Relaxed structures: InBi

The outermost plane of Bi on both faces of a (100) film of InBi was replaced by P, As or Sb. The film has 8 atoms in its cell. They relaxed, at the in-plane lattice that an earlier step gave it.

A (100) film of InBi, about 10 Å thick, with Sb for the outermost Bi, relaxed in PBE (Quantum ESPRESSO):
8
Lattice="4.961 0 0 0 5.085 0 0 0 20.316" pbc="T T F"
In 2.481 4.897 6.464
Sb 0 3.045 6.813
Bi 2.481 2.124 8.717
In 0 0.025 9.055
In 2.481 5.06 11.261
Bi 0 2.961 11.599
Sb 2.481 2.04 13.503
In 0 0.188 13.852
